Relaxed structures from a DFT study of Mo on Ca's site in CaF2 (Fm-3m)

They can include metastable forms and reference structures, such as a clean host or a free molecule. Learned potentials proposed many of the starting structures, and made any amorphous part.

A periodic cell (Ca19F40Mo, charge +4), relaxed in r2SCAN:
60
Lattice="-2.7192 5.4383 8.1575 8.1575 5.4383 2.7192 -8.1575 5.4383 -2.7192" pbc="T T T"
F -4.259 4.044 -1.305
F -4.308 6.809 -1.3
Ca -2.786 2.836 0.024
Ca -0.009 5.437 0
Ca -2.808 8.035 0.044
Ca -5.314 5.424 0.208
F 0.641 1.587 0.905
F -0.851 9.34 0.96
F -6.801 6.821 1.205
F 1.415 6.911 1.344
F -3.935 9.509 1.342
F 1.257 10.27 1.259
F -1.351 3.976 1.435
F 1.427 4.129 1.361
F -4.03 4.099 1.492
F -4.043 6.787 1.497
F -1.363 6.75 1.451
Mo 8.119 5.418 2.712
Ca 2.856 5.466 2.677
Ca -5.445 8.16 2.714
Ca 0.051 2.894 2.837
Ca 0.008 8.014 2.81
Ca -2.931 10.901 2.812
Ca -2.691 5.424 2.87
F 6.658 6.106 3.732
F -1.427 9.525 3.856
F -1.402 12.267 3.857
F 1.466 6.783 4.041
F 1.347 9.48 3.952
F 1.505 4.121 4.062
F 4.15 6.859 4.079
F -6.962 9.503 4.094
F -4.244 9.562 4.091
F -4.202 12.219 4.125
F -4.091 6.823 4.209
F -1.308 4.081 4.317
F -1.331 6.828 4.297
Ca 0.2 5.462 5.344
Ca -2.79 8.334 5.313
Ca -0.038 10.858 5.289
Ca 2.71 8.166 5.447
Ca -2.741 13.445 5.359
Ca -5.595 10.899 5.482
F -1.389 9.404 6.725
F 1.3 9.54 6.679
F -1.364 12.178 6.704
F 1.322 12.219 6.653
F 1.253 6.855 6.811
F -4.169 9.548 6.801
F -4.151 12.333 6.819
F 4.085 9.481 6.936
F -1.304 6.045 7.088
F -3.487 6.9 7.086
F -1.922 14.718 7.309
Ca 2.596 10.867 7.964
Ca 0.042 8.281 8.142
Ca 0.083 13.453 8.107
F 1.502 9.488 9.464
F 1.57 12.245 9.462
F 4.104 10.115 9.666

A periodic cell (Ca19F40Mo, charge +2, atomic moments summing to 1.9 μB), relaxed in r2SCAN:
60
Lattice="-2.7192 5.4383 8.1575 8.1575 5.4383 2.7192 -8.1575 5.4383 -2.7192" pbc="T T T"
F -6.947 6.653 -1.509
F -4.154 4.068 -1.336
F -4.152 6.811 -1.337
Mo 0.003 0.002 0.001
Ca -2.74 2.758 0.015
Ca -5.421 5.44 0.039
Ca 0 5.437 0.001
Ca -2.742 8.121 0.016
F -1.214 9.665 1.209
F 1.206 9.661 1.214
F -6.797 6.81 1.298
F -4.07 4.091 1.395
F -1.353 4.051 1.395
F 1.394 4.051 1.353
F -4.069 6.787 1.396
F -1.352 6.83 1.394
F 1.393 6.828 1.354
F -4.016 9.506 1.361
Ca 0.018 2.757 2.741
Ca 2.769 5.439 2.712
Ca 0.019 8.121 2.745
Ca -5.438 8.157 2.719
Ca -2.76 10.879 2.739
Ca -2.711 5.439 2.77
F 6.948 6.656 3.929
F -1.381 9.507 4.002
F 1.361 9.508 4.018
F -1.38 12.249 4.003
F 1.396 4.091 4.072
F -4.077 6.811 4.142
F 1.397 6.787 4.071
F 4.142 6.811 4.079
F -6.858 9.506 4.078
F -4.114 9.529 4.088
F -4.116 12.226 4.089
F -1.336 4.068 4.156
F -1.336 6.809 4.155
F -9.663 9.664 4.231
Ca 0.043 5.44 5.423
Ca -2.733 8.195 5.416
Ca 2.719 8.159 5.438
Ca -5.488 10.876 5.449
Ca -0.006 10.878 5.388
Ca -2.733 13.558 5.416
F 1.299 6.811 6.8
F -4.11 9.487 6.804
F -1.364 9.489 6.765
F 1.351 9.528 6.764
F 1.351 12.226 6.764
F -4.11 12.266 6.805
F -1.364 12.267 6.766
F -3.928 6.652 6.947
F -1.509 6.655 6.946
F 4.08 9.505 6.86
Ca 0.021 8.193 8.145
Ca 2.704 10.878 8.116
Ca 0.024 13.562 8.144
F 1.437 9.507 9.495
F 1.436 12.248 9.495
F 4.232 9.661 9.665

A periodic cell (Ca19F40Mo, atomic moments summing to 3.7 μB), relaxed in r2SCAN:
60
Lattice="-2.7192 5.4383 8.1575 8.1575 5.4383 2.7192 -8.1575 5.4383 -2.7192" pbc="T T T"
F -4.12 4.078 -1.343
F -6.635 6.98 -1.211
Mo 0.009 0.011 0.009
Ca -2.707 2.704 0.006
Ca 0.008 5.445 0.007
Ca -5.426 5.481 0.028
Ca -2.734 8.135 0.002
F -4.056 4.078 1.335
F -1.346 6.727 1.346
F 1.241 9.669 1.338
F -1.36 4.003 1.383
F 4.04 4.109 1.374
F 1.343 4.175 1.382
F -6.795 6.808 1.43
F -4.076 6.802 1.394
F 1.385 6.89 1.365
F -4.127 9.528 1.364
F -1.507 9.353 1.5
Ca -2.712 5.431 2.726
Ca 2.732 5.462 2.727
Ca -5.436 8.165 2.744
Ca -0.015 8.162 2.741
Ca -2.722 10.843 2.741
Ca 0.042 2.74 2.756
F -1.362 6.797 4.033
F -1.344 4.084 4.12
F 1.366 4.1 4.098
F 6.928 6.666 4.056
F -4.081 6.804 4.117
F 1.382 6.812 4.08
F 4.142 6.804 4.09
F -6.846 9.525 4.082
F -4.086 9.517 4.092
F -1.341 9.532 4.138
F 1.377 9.524 4.054
F -9.634 9.667 4.118
F -4.069 12.23 4.074
F -1.361 12.244 4.052
Ca 0.017 5.486 5.431
Ca -2.689 8.168 5.431
Ca 2.733 8.165 5.429
Ca -5.435 10.868 5.446
Ca 0.008 10.898 5.446
Ca -2.746 13.591 5.417
F -1.196 6.978 6.671
F 4.091 9.521 6.743
F -3.945 6.663 6.835
F 1.425 6.801 6.808
F -4.089 9.439 6.807
F 1.373 9.527 6.778
F -1.358 9.603 6.826
F -6.743 12.222 6.798
F -4.045 12.155 6.791
F -1.344 12.327 6.79
F 1.352 12.251 6.838
Ca 2.723 10.849 8.145
Ca 0.03 8.195 8.169
Ca 0.002 13.627 8.167
F 3.933 9.351 9.385
F 1.416 12.253 9.514

A periodic cell (Ca19F40Mo, charge -2, atomic moments summing to 3.6 μB), relaxed in r2SCAN:
60
Lattice="-2.7192 5.4383 8.1575 8.1575 5.4383 2.7192 -8.1575 5.4383 -2.7192" pbc="T T T"
F -6.724 6.895 -1.226
Ca -2.742 2.677 -0.002
Ca -5.452 5.442 -0.024
Ca 0.008 5.438 0.011
Ca -2.739 8.23 -0.034
F -4.096 4.074 1.295
F -1.375 4.201 1.295
F -4.087 6.806 1.336
F -1.359 6.864 1.33
F 1.303 4.099 1.385
F 3.891 4.056 1.352
F -6.781 6.794 1.427
F 1.357 6.752 1.391
F -4.121 9.463 1.421
F -1.27 9.435 1.52
F 1.486 9.399 1.501
Ca 2.756 5.439 2.73
Mo 7.33 5.424 2.702
Ca -2.712 5.459 2.654
Ca -2.729 10.901 2.653
Ca 0.036 2.74 2.758
Ca -5.437 8.142 2.751
Ca 0.068 8.133 2.752
F -9.423 9.406 3.942
F -1.347 4.098 4.019
F -4.073 6.819 4.048
F -1.361 6.786 4.01
F 1.374 4.089 4.113
F 1.333 6.789 4.125
F 3.932 6.819 4.105
F -6.749 9.521 4.091
F -4.047 9.536 4.072
F -1.323 9.526 4.098
F -4.042 12.235 4.063
F 1.37 9.527 4.156
F -1.298 12.19 4.189
F 6.494 7.212 4.475
Ca -2.655 8.183 5.395
Ca -2.678 13.572 5.397
Ca -0.021 5.435 5.467
Ca 2.73 8.181 5.48
Ca -5.392 10.884 5.458
Ca 0.019 10.869 5.488
F -3.996 6.892 6.641
F 4.114 9.585 6.647
F -1.236 6.915 6.652
F 1.415 6.778 6.818
F -6.745 9.543 6.772
F -4.054 9.465 6.776
F -1.352 9.547 6.82
F 1.352 9.502 6.839
F -4.011 12.104 6.806
F -6.757 12.228 6.796
F -1.333 12.214 6.849
F 1.366 12.237 6.827
Ca -0.046 8.102 8.171
Ca 2.689 10.854 8.229
Ca -0.039 13.648 8.158
F 3.675 9.017 8.999
F 1.299 12.301 9.471

A periodic cell (Ca19F40Mo, charge -4, atomic moments summing to 3.5 μB), relaxed in r2SCAN:
60
Lattice="-2.7192 5.4383 8.1575 8.1575 5.4383 2.7192 -8.1575 5.4383 -2.7192" pbc="T T T"
F -6.56 6.927 -1.298
Ca -5.394 5.442 -0.066
Ca -2.614 2.542 0.131
Ca -2.586 8.291 0.127
Mo -0.449 10.784 0.506
F -4.084 4.108 1.25
F -1.266 4.14 1.176
F -4.054 6.745 1.235
F -1.259 6.689 1.247
F -4.226 9.575 1.21
F 1.348 4.084 1.319
F 1.356 6.837 1.323
F -6.709 6.791 1.372
F 1.573 9.472 1.362
F -2.543 8.387 2.544
Ca -0.143 2.584 2.6
Ca -2.653 5.406 2.609
Ca 2.622 5.43 2.645
Ca -5.289 8.171 2.641
Ca -0.148 8.267 2.627
Ca -2.644 10.871 2.652
F -1.28 4.14 4.027
F -4.067 6.703 3.953
F -1.3 6.71 4.035
F 3.914 6.702 3.971
F 1.321 6.821 4.049
F -9.408 9.437 3.962
F 1.334 4.045 4.063
F -6.736 9.532 4.058
F 1.434 9.504 4.068
F -4.137 9.566 4.081
F -4.102 12.191 4.129
F -1.232 9.588 4.24
F -1.222 12.175 4.233
F 5.621 7.918 5.237
Ca -2.678 8.144 5.263
Ca -2.655 13.616 5.305
Ca 0.022 5.438 5.428
Ca 2.86 8.132 5.378
Ca -5.373 10.877 5.472
Ca 0.144 10.879 5.453
F -4.217 7.047 6.485
F -1.261 6.907 6.664
F -3.894 9.601 6.682
F 4.099 9.562 6.711
F 1.432 6.791 6.761
F -6.647 9.475 6.776
F 1.47 9.493 6.769
F -1.206 9.562 6.824
F -6.674 12.246 6.751
F -1.245 12.232 6.803
F -3.978 12.278 6.769
F 1.452 12.27 6.785
Ca 0.05 8.132 8.119
Ca -2.63 10.892 8.065
Ca 0.057 13.626 8.128
Ca 2.772 10.883 8.162
F 4.074 9.437 9.282
F 1.349 9.521 9.454
F 1.309 12.199 9.476

A periodic cell (Ca19F40Mo, charge -3, atomic moments summing to 4.2 μB), relaxed in r2SCAN:
60
Lattice="-2.7192 5.4383 8.1575 8.1575 5.4383 2.7192 -8.1575 5.4383 -2.7192" pbc="T T T"
F -6.59 6.907 -1.319
Ca -5.395 5.438 -0.051
Ca -2.654 2.594 0.081
Ca -2.654 8.265 0.06
Mo -0.279 10.88 0.413
F -1.25 4.138 1.208
F -1.247 6.73 1.22
F -4.267 9.569 1.225
F -4.063 4.108 1.26
F 1.354 4.061 1.325
F -4.051 6.775 1.258
F 1.353 6.82 1.332
F -6.717 6.794 1.361
F 1.557 9.412 1.396
F -2.335 8.597 2.322
Ca -2.643 5.432 2.602
Ca 2.621 5.433 2.645
Ca -0.106 2.62 2.668
Ca -5.34 8.18 2.654
Ca -0.088 8.246 2.68
Ca -2.674 10.895 2.685
F -1.325 4.137 4.038
F 3.886 6.737 3.956
F -4.036 6.762 3.952
F -1.327 6.755 4.036
F -9.431 9.431 3.997
F 1.285 4.044 4.056
F 1.286 6.826 4.056
F -6.739 9.529 4.052
F -4.091 9.54 4.08
F 1.437 9.512 4.079
F -4.101 12.211 4.098
F -1.23 9.569 4.258
F -1.229 12.19 4.263
F 5.759 7.783 5.102
Ca -2.667 8.161 5.339
Ca -2.667 13.6 5.337
Ca -0.008 5.437 5.436
Ca 2.822 8.136 5.381
Ca -5.374 10.871 5.453
Ca 0.128 10.877 5.464
F -4.167 6.982 6.54
F -1.29 6.87 6.721
F -3.971 9.546 6.737
F 4.114 9.557 6.684
F 1.414 6.785 6.768
F -6.676 9.489 6.774
F -1.248 9.53 6.822
F 1.458 9.493 6.778
F -3.982 12.227 6.751
F -1.25 12.217 6.826
F -6.678 12.253 6.768
F 1.459 12.261 6.781
Ca 0.056 8.144 8.124
Ca -2.641 10.876 8.077
Ca 2.79 10.879 8.144
Ca 0.06 13.604 8.129
F 4.011 9.358 9.274
F 1.343 9.532 9.46
F 1.334 12.207 9.467

A periodic cell (Ca19F40Mo, charge -1, atomic moments summing to 2.8 μB), relaxed in r2SCAN:
60
Lattice="-2.7192 5.4383 8.1575 8.1575 5.4383 2.7192 -8.1575 5.4383 -2.7192" pbc="T T T"
F -6.694 6.923 -1.218
Ca -2.777 2.739 -0.009
Ca -5.484 5.439 -0.016
Ca -0.015 5.44 0.003
Ca -2.775 8.138 -0.008
F -1.386 4.087 1.334
F -1.385 6.792 1.334
F -4.104 4.085 1.358
F 1.346 4.123 1.364
F -6.81 6.798 1.428
F -4.104 6.792 1.357
F 1.347 6.753 1.364
F -4.115 9.467 1.408
F -1.322 9.398 1.465
F 1.464 9.393 1.501
Ca 0.061 2.765 2.747
Ca -2.733 5.44 2.702
Ca 2.783 5.439 2.717
Mo 7.138 5.439 2.712
Ca 0.061 8.113 2.745
Ca -2.757 10.878 2.709
Ca -5.457 8.145 2.752
F -9.404 9.401 3.924
F -1.368 4.091 4.013
F -1.366 6.786 4.014
F 1.382 4.094 4.097
F -4.096 6.791 4.07
F 1.382 6.785 4.097
F 4.042 6.848 4.128
F -6.751 9.524 4.097
F -4.057 9.523 4.076
F -1.344 9.531 4.069
F 1.348 9.517 4.148
F -4.057 12.232 4.077
F -1.344 12.221 4.069
F 6.835 6.92 4.181
Ca -2.663 8.181 5.398
Ca -5.417 10.877 5.447
Ca -2.662 13.573 5.398
Ca -0.011 5.438 5.455
Ca 2.701 8.17 5.472
Ca -0.013 10.877 5.455
F -1.246 6.915 6.642
F -4.054 6.913 6.678
F 1.407 6.79 6.816
F -6.768 9.544 6.795
F -4.072 9.517 6.789
F -1.375 9.549 6.803
F 1.336 9.517 6.819
F 4.062 9.527 6.791
F -6.768 12.212 6.794
F -4.072 12.235 6.789
F -1.374 12.206 6.802
F 1.336 12.236 6.819
Ca -0.057 8.107 8.151
Ca 2.65 10.877 8.164
Ca -0.057 13.647 8.151
F 4.103 9.402 9.399
F 1.303 9.461 9.479
F 1.303 12.294 9.479

A periodic cell (Ca19F40Mo, charge +1, atomic moments summing to 2.8 μB), relaxed in r2SCAN:
60
Lattice="-2.7192 5.4383 8.1575 8.1575 5.4383 2.7192 -8.1575 5.4383 -2.7192" pbc="T T T"
Mo -8.151 5.447 -2.708
F -6.885 6.726 -1.583
F -4.149 4.072 -1.329
F -4.143 6.806 -1.332
Ca -2.719 2.727 0.017
Ca -5.435 5.438 0.024
Ca 0.007 5.445 0.007
Ca -2.75 8.117 0.061
F -6.788 6.814 1.294
F 1.139 9.61 1.271
F -1.351 3.983 1.387
F -4.061 4.084 1.379
F 1.396 4.058 1.375
F -1.354 6.697 1.355
F -4.095 6.776 1.411
F 1.4 6.833 1.357
F -4.138 9.516 1.357
F -1.51 9.343 1.516
Ca 0.011 2.74 2.739
Ca 2.75 5.446 2.718
Ca -0.024 8.128 2.739
Ca -5.446 8.172 2.736
Ca -2.742 10.833 2.748
Ca -2.716 5.425 2.756
F 6.889 6.556 3.996
F -1.367 6.793 4.041
F 1.375 9.515 4.03
F -1.361 12.253 4.033
F -1.342 4.077 4.139
F 1.354 4.09 4.075
F -4.078 6.814 4.144
F 1.4 6.806 4.074
F 4.139 6.805 4.084
F -6.844 9.524 4.089
F -4.103 9.523 4.097
F -1.338 9.536 4.13
F -4.057 12.238 4.096
F -9.594 9.776 4.176
Ca 0.042 5.497 5.424
Ca -2.678 8.205 5.433
Ca 2.742 8.158 5.436
Ca 0.01 10.903 5.415
Ca -2.715 13.588 5.432
Ca -5.453 10.885 5.454
F -1.193 6.987 6.654
F 1.435 6.814 6.816
F -4.106 9.496 6.815
F -1.351 9.634 6.818
F 1.391 9.555 6.761
F 1.356 12.246 6.793
F -4.1 12.272 6.799
F -1.354 12.348 6.786
F -3.841 6.72 6.901
F 4.085 9.516 6.88
Ca 0.047 8.216 8.11
Ca 2.73 10.891 8.15
Ca 0.013 13.602 8.157
F 1.439 9.524 9.505
F 1.445 12.258 9.5
F 4.184 9.606 9.754

A periodic cell (Ca19F40Mo, charge +3, atomic moments summing to 0.9 μB), relaxed in r2SCAN:
60
Lattice="-2.7192 5.4383 8.1575 8.1575 5.4383 2.7192 -8.1575 5.4383 -2.7192" pbc="T T T"
F -6.706 6.222 -1.6
F -4.243 4.07 -1.304
F -4.141 6.845 -1.297
Mo 0.001 0.022 0
Ca -2.755 2.778 0.026
Ca -2.72 8.113 0.022
Ca -5.333 5.457 0.135
F -0.808 1.545 1.02
F -1.535 10.143 0.999
F 0.73 9.371 1.066
F -6.798 6.831 1.247
F 1.416 3.977 1.35
F -1.357 4.143 1.441
F 1.414 6.748 1.36
F -1.348 6.907 1.431
F -4.047 9.457 1.362
F -4.035 4.082 1.459
F -4.026 6.779 1.457
Ca 2.839 5.414 2.68
Ca -5.437 8.152 2.722
Ca 0.009 2.84 2.792
Ca -2.69 5.452 2.846
Ca 0.056 8.013 2.825
Ca -2.867 10.849 2.77
F -1.383 9.484 3.896
F -1.414 12.226 3.894
F 1.381 9.503 3.967
F 1.433 4.101 4.052
F 1.487 6.76 4.079
F 4.211 6.803 4.064
F -6.829 9.457 4.076
F -4.15 9.54 4.107
F -4.204 12.199 4.08
F -4.075 6.831 4.193
F -1.334 4.046 4.261
F -1.302 6.787 4.266
F -9.341 10.143 4.44
Ca -0.028 10.89 5.313
Ca -2.772 13.451 5.334
Ca 0.151 5.411 5.389
Ca 2.72 8.161 5.437
Ca -2.726 8.278 5.367
Ca -5.556 10.85 5.478
F 1.319 9.52 6.701
F -1.359 9.581 6.718
F 1.308 12.216 6.702
F -1.37 12.346 6.728
F 1.231 6.803 6.815
F -4.133 9.415 6.808
F -4.132 12.187 6.798
F 4.059 9.502 6.911
F -4.169 6.226 7.041
F -1.909 6.984 7.14
F -3.45 14.812 7.09
Ca 2.617 10.898 8.025
Ca 0.035 8.216 8.132
Ca 0.004 13.552 8.138
Ca -2.718 10.878 8.157
F 1.526 9.508 9.463
F 1.423 12.283 9.456

A periodic cell (Ca19F40Mo, charge +1, atomic moments summing to 2.8 μB), relaxed in r2SCAN:
60
Lattice="-2.7192 5.4383 8.1575 8.1575 5.4383 2.7192 -8.1575 5.4383 -2.7192" pbc="T T T"
F -7.026 6.714 -1.47
F -4.158 4.086 -1.344
F -4.165 6.817 -1.348
Ca -2.765 2.77 0.044
Ca -5.445 5.452 0.011
Ca -2.736 8.16 0
F 1.249 9.615 1.129
F 1.384 4.055 1.342
F -1.371 4.186 1.343
F -6.798 6.813 1.291
F -4.028 9.527 1.348
F -1.275 9.765 1.258
F -4.107 4.114 1.396
F -4.074 6.808 1.365
F 1.38 6.837 1.356
F -1.364 6.908 1.371
Ca -0.045 2.762 2.723
Ca -2.729 5.466 2.744
Ca 2.733 5.451 2.704
Ca 0.001 8.147 2.728
Ca -5.429 8.171 2.702
Ca -2.759 10.941 2.732
F -9.384 9.363 3.941
F -1.38 4.096 4.031
F -1.378 9.514 4.013
F 1.353 9.517 3.996
F 1.384 4.081 4.057
F -4.088 6.813 4.146
F -1.358 6.817 4.129
F 1.337 6.798 4.064
F 4.009 6.818 4.065
F -6.745 9.513 4.077
F -4.073 9.531 4.078
F -4.118 12.248 4.086
F -1.355 12.233 4.112
F 6.648 6.968 4.202
Ca 0.023 5.39 5.41
Ca -2.736 8.182 5.415
Ca 2.694 8.159 5.441
Ca -5.468 10.879 5.439
Ca -0.005 10.864 5.399
Ca -2.689 13.568 5.42
F 1.372 12.217 6.747
F 1.294 6.803 6.795
F -1.37 9.422 6.771
F -4.114 9.493 6.787
F 1.339 9.522 6.778
F -1.363 12.143 6.8
F -4.117 12.275 6.801
F -1.46 6.567 6.885
F 4.063 9.515 6.851
F -3.984 6.716 7.014
Mo -2.726 5.446 8.149
Ca 0.003 8.17 8.142
Ca 2.711 10.878 8.131
Ca 0.03 13.561 8.099
Ca -2.726 10.884 8.151
F 1.43 9.512 9.49
F 1.423 12.243 9.487
F 4.291 9.617 9.612

A periodic cell (Ca19F40Mo, charge +4), relaxed in HSE06:
60
Lattice="-2.7192 5.4383 8.1575 8.1575 5.4383 2.7192 -8.1575 5.4383 -2.7192" pbc="T T T"
F -4.268 4.042 -1.296
F -4.313 6.81 -1.289
Ca -2.8 2.849 0.024
Ca -0.009 5.437 0
Ca -2.815 8.024 0.05
Ca -5.325 5.427 0.209
F 0.645 1.581 0.893
F -0.833 9.342 0.936
F -6.803 6.823 1.198
F 1.427 6.922 1.345
F -3.925 9.504 1.347
F 1.245 10.291 1.252
F -1.356 3.963 1.443
F 1.44 4.135 1.361
F -4.042 4.107 1.491
F -1.364 6.74 1.464
F -4.052 6.782 1.498
Mo 8.123 5.423 2.713
Ca 2.866 5.464 2.678
Ca -5.445 8.157 2.716
Ca 0.051 2.894 2.834
Ca 0.003 8.007 2.812
Ca -2.933 10.898 2.813
Ca -2.692 5.422 2.881
F 6.685 6.085 3.746
F -1.442 9.52 3.857
F 1.344 9.476 3.945
F -1.415 12.272 3.854
F 1.463 6.776 4.045
F 1.504 4.117 4.065
F 4.157 6.858 4.079
F -6.972 9.5 4.092
F -4.243 9.557 4.09
F -4.201 12.213 4.12
F -4.09 6.824 4.219
F -1.294 4.077 4.315
F -1.32 6.832 4.298
Ca 0.201 5.458 5.344
Ca -2.791 8.334 5.318
Ca -0.041 10.857 5.277
Ca 2.71 8.163 5.444
Ca -2.739 13.441 5.354
Ca -5.606 10.898 5.482
F -1.386 9.392 6.717
F 1.31 9.548 6.676
F -1.366 12.172 6.691
F 1.326 12.215 6.653
F 1.246 6.855 6.808
F -4.184 9.558 6.804
F -4.164 12.347 6.818
F 4.084 9.477 6.94
F -1.323 6.032 7.08
F -3.477 6.912 7.119
F -1.928 14.731 7.323
Ca 2.602 10.868 7.961
Ca 0.056 8.297 8.141
Ca 0.086 13.445 8.103
F 1.574 12.247 9.45
F 1.511 9.485 9.455
F 4.126 10.152 9.666

A periodic cell (Ca19F40Mo, charge +3, net moment 1 μB), relaxed in HSE06:
60
Lattice="-2.7192 5.4383 8.1575 8.1575 5.4383 2.7192 -8.1575 5.4383 -2.7192" pbc="T T T"
F -6.713 6.203 -1.604
F -4.256 4.073 -1.308
F -4.149 6.844 -1.299
Mo 0 0.017 0
Ca -2.767 2.794 0.032
Ca 0.001 5.442 0.001
Ca -2.736 8.091 0.025
Ca -5.322 5.462 0.147
F -0.794 1.536 1.017
F -1.524 10.155 1.005
F 0.722 9.375 1.06
F -6.803 6.832 1.233
F 1.425 3.962 1.346
F -1.352 4.145 1.449
F 1.419 6.747 1.355
F -1.347 6.922 1.439
F -4.043 9.461 1.362
F -4.041 4.079 1.461
F -4.034 6.777 1.464
Ca 2.833 5.417 2.681
Ca -5.438 8.147 2.719
Ca 0.01 2.851 2.799
Ca -2.699 5.453 2.84
Ca 0.061 8.004 2.829
Ca -2.875 10.848 2.781
F -1.381 9.483 3.892
F -1.417 12.226 3.891
F 1.379 9.504 3.953
F 1.433 4.101 4.054
F 1.49 6.766 4.082
F 4.225 6.802 4.065
F -6.831 9.461 4.079
F -4.15 9.539 4.105
F -4.207 12.204 4.076
F -4.072 6.832 4.207
F -1.336 4.045 4.267
F -1.3 6.787 4.269
F -9.351 10.154 4.434
Ca -0.017 10.891 5.32
Ca -2.779 13.443 5.33
Ca 0.158 5.409 5.377
Ca 2.721 8.168 5.44
Ca -2.726 8.289 5.36
Ca -5.55 10.857 5.478
F 1.324 9.517 6.697
F -1.365 9.584 6.71
F 1.318 12.216 6.696
F -1.371 12.361 6.72
F 1.214 6.802 6.812
F -4.142 9.401 6.812
F -4.136 12.185 6.805
F 4.062 9.505 6.924
F -4.162 6.205 7.044
F -1.923 6.975 7.144
F -3.441 14.815 7.097
Ca 2.606 10.898 8.012
Ca 0.051 8.233 8.128
Ca 0.018 13.529 8.133
F 1.539 9.512 9.467
F 1.431 12.283 9.458

A periodic cell (Ca19F40Mo, charge +2, net moment 2 μB), relaxed in HSE06:
60
Lattice="-2.7192 5.4383 8.1575 8.1575 5.4383 2.7192 -8.1575 5.4383 -2.7192" pbc="T T T"
F -6.959 6.642 -1.52
F -4.162 4.068 -1.333
F -4.161 6.81 -1.333
Mo 0.004 0.003 0.002
Ca -2.748 2.763 0.016
Ca -5.416 5.439 0.048
Ca 0 5.438 0
Ca -2.749 8.115 0.016
F -1.199 9.676 1.195
F 1.195 9.673 1.2
F -6.795 6.813 1.288
F -1.353 4.046 1.399
F 1.399 4.046 1.354
F -4.068 4.091 1.4
F -4.068 6.786 1.401
F -1.352 6.834 1.398
F 1.399 6.832 1.354
F -4.005 9.504 1.362
Ca 0.017 2.761 2.749
Ca 2.779 5.439 2.715
Ca 0.018 8.117 2.75
Ca -5.438 8.158 2.72
Ca -2.765 10.877 2.742
Ca -2.713 5.439 2.779
F 6.96 6.643 3.916
F -1.385 9.506 3.995
F 1.363 9.504 4.007
F -1.385 12.248 3.996
F 1.4 4.092 4.069
F 1.401 6.787 4.069
F 4.153 6.812 4.081
F -6.869 9.504 4.077
F -4.117 9.53 4.089
F -4.118 12.225 4.089
F -1.333 4.068 4.164
F -4.079 6.813 4.152
F -1.333 6.81 4.163
F -9.677 9.675 4.244
Ca 0.048 5.439 5.418
Ca -2.734 8.2 5.41
Ca 2.72 8.158 5.439
Ca -5.498 10.877 5.445
Ca -0.005 10.877 5.378
Ca -2.734 13.554 5.409
F 1.288 6.813 6.797
F -4.116 9.483 6.804
F -1.364 9.485 6.761
F 1.35 9.53 6.759
F 1.35 12.224 6.758
F -4.115 12.271 6.805
F -1.364 12.271 6.761
F 4.078 9.504 6.871
F -3.915 6.64 6.96
F -1.52 6.643 6.961
Ca 0.03 8.199 8.143
Ca 2.699 10.878 8.11
Ca 0.031 13.556 8.142
F 1.445 9.507 9.492
F 1.444 12.248 9.492
F 4.245 9.674 9.679

A periodic cell (Ca19F40Mo, charge +1, net moment 3 μB), relaxed in HSE06:
60
Lattice="-2.7192 5.4383 8.1575 8.1575 5.4383 2.7192 -8.1575 5.4383 -2.7192" pbc="T T T"
Mo -8.152 5.445 -2.708
F -6.899 6.71 -1.596
F -4.159 4.073 -1.328
F -4.146 6.804 -1.325
Ca -2.723 2.73 0.019
Ca -5.429 5.439 0.029
Ca 0.008 5.446 0.007
Ca -2.75 8.121 0.064
F -6.786 6.815 1.283
F 1.125 9.622 1.256
F -1.349 3.968 1.391
F -4.057 4.083 1.385
F 1.398 4.054 1.375
F -1.355 6.687 1.354
F -4.09 6.778 1.415
F 1.405 6.838 1.355
F -4.143 9.512 1.36
F -1.514 9.338 1.518
Ca 0.016 2.745 2.747
Ca 2.751 5.442 2.72
Ca -0.033 8.13 2.735
Ca -5.449 8.174 2.738
Ca -2.742 10.823 2.746
Ca -2.714 5.425 2.763
F 6.903 6.541 3.985
F -1.363 6.796 4.036
F 1.378 9.516 4.02
F -1.359 12.255 4.026
F -1.344 4.076 4.147
F 1.349 4.094 4.08
F 1.398 6.809 4.072
F 4.148 6.803 4.082
F -6.852 9.527 4.091
F -4.102 9.521 4.1
F -1.341 9.533 4.136
F -4.053 12.236 4.091
F -4.081 6.814 4.153
F -9.608 9.79 4.187
Ca 0.04 5.508 5.426
Ca -2.671 8.202 5.437
Ca 2.745 8.156 5.434
Ca 0.01 10.905 5.408
Ca -2.72 13.583 5.425
Ca -5.454 10.889 5.452
F -1.19 6.991 6.654
F 1.439 6.818 6.813
F -4.109 9.492 6.818
F -1.349 9.643 6.818
F 1.387 9.552 6.757
F 1.353 12.247 6.786
F -4.102 12.276 6.798
F -1.354 12.364 6.781
F -3.828 6.707 6.916
F 4.083 9.516 6.889
Ca 0.047 8.21 8.108
Ca 2.723 10.89 8.143
Ca 0.02 13.599 8.155
F 1.442 9.525 9.498
F 1.456 12.258 9.501
F 4.197 9.621 9.767
